Relaxed structures: SnPbSi2Ge4

One point defect at a time was put into SnPbSi2Ge4: Pb vacancy; Si interstitial. The perfect cell has 32 atoms. Its lattice was held, and the atoms relaxed.

SnPbSi2Ge4 (I-4), relaxed in PBE (GPAW):
{"group": "I-4", "cell": {"a": 5.961, "c": 11.79}, "sites": [["Ge", "8g", 0.2118, 0.7546, 0.1268], ["Pb", "2b", 0, 0, 0.5], ["Si", "2a", 0, 0, 0], ["Si", "2c", 0, 0.5, 0.25], ["Sn", "2d", 0, 0.5, 0.75]]}

SnPbSi2Ge4 (I-4), relaxed in PBEsol (VASP):
{"group": "I-4", "cell": {"a": 5.894, "c": 11.671}, "sites": [["Ge", "8g", 0.2111, 0.755, 0.127], ["Pb", "2b", 0, 0, 0.5], ["Si", "2a", 0, 0, 0], ["Si", "2c", 0, 0.5, 0.25], ["Sn", "2d", 0, 0.5, 0.75]]}

A neutral Pb vacancy in SnPbSi2Ge4 (I-4), 32-atom cell, relaxed in PBE (GPAW):
{"group": "I-4", "cell": {"a": 8.43, "c": 23.579}, "sites": [["Ge", "8g", 0.0154, 0.7677, 0.685], ["Ge", "8g", 0.016, 0.2618, 0.9443], ["Ge", "8g", 0.0169, 0.2705, 0.4347], ["Ge", "8g", 0.018, 0.7732, 0.1865], ["Pb", "2b", 0, 0, 0.5], ["Pb", "2c", 0, 0.5, 0.25], ["Pb", "2d", 0, 0.5, 0.75], ["Si", "4e", 0, 0, 0.2515], ["Si", "4f", 0, 0.5, 0.0032], ["Si", "8g", 0.2423, 0.2496, 0.8772], ["Sn", "8g", 0.2432, 0.7528, 0.8772]]}

A neutral Si interstitial in SnPbSi2Ge4 (I-4), 32-atom cell, relaxed in PBE (GPAW):
33
Lattice="5.9607 -5.9607 0 5.9607 5.9607 0 5.9607 0 11.7895" pbc="T T T"
Pb 3.121 2.956 0.015
Pb 8.8 3.004 0.015
Ge 7.257 -4.528 1.538
Ge 4.665 -1.433 1.538
Ge 10.709 -1.413 1.53
Ge 7.173 1.413 1.53
Si 5.961 -2.98 2.962
Sn 8.941 0 2.958
Si 5.961 2.98 2.959
Sn 2.98 0 3.08
Ge 7.49 -1.726 4.394
Ge 10.392 1.726 4.394
Ge 4.468 1.758 4.434
Ge 7.454 4.202 4.434
Si 8.929 -2.986 5.89
Pb 5.972 -0.005 5.885
Pb 11.91 0.005 5.885
Si 8.953 2.986 5.89
Ge 10.153 -1.492 7.357
Ge 7.729 1.492 7.357
Ge 13.637 1.521 7.371
Ge 10.206 4.44 7.371
Sn 11.921 -2.98 8.702
Si 8.941 0 8.842
Si 14.902 0 8.789
Sn 11.921 2.98 8.809
Ge 7.377 -1.221 10.246
Ge 10.505 1.221 10.246
Ge 10.442 -4.677 10.274
Ge 13.4 -1.284 10.274
Si 11.921 -2.98 11.691
Si 11.929 -5.944 11.778
Si 11.914 -0.016 11.778

A neutral Si interstitial in SnPbSi2Ge4 (I-4), 32-atom cell, relaxed in PBEsol (VASP):
33
Lattice="5.8941 -5.8941 0 5.8941 5.8941 0 5.8941 0 11.671" pbc="T T T"
Pb 3.102 2.92 0.016
Pb 8.686 2.975 0.016
Ge 7.19 -4.486 1.53
Ge 4.599 -1.408 1.53
Ge 10.599 -1.383 1.518
Ge 7.083 1.383 1.518
Si 5.894 -2.947 2.92
Sn 8.841 0 2.931
Si 5.894 2.947 2.921
Sn 2.947 0 3.079
Ge 7.407 -1.717 4.341
Ge 10.275 1.717 4.341
Ge 4.423 1.753 4.393
Ge 7.365 4.141 4.393
Si 8.827 -2.951 5.831
Pb 5.912 -0.007 5.823
Pb 11.77 0.007 5.823
Si 8.855 2.951 5.831
Ge 10.029 -1.476 7.287
Ge 7.653 1.476 7.287
Ge 13.488 1.506 7.297
Ge 10.088 4.389 7.297
Sn 11.788 -2.947 8.603
Si 14.735 0 8.701
Sn 11.788 2.947 8.715
Si 8.841 0 8.76
Ge 7.28 -1.197 10.136
Ge 10.402 1.197 10.136
Ge 10.321 -4.618 10.166
Ge 13.255 -1.276 10.166
Si 11.788 -2.947 11.581
Si 11.795 -5.864 11.658
Si 11.781 -0.03 11.658
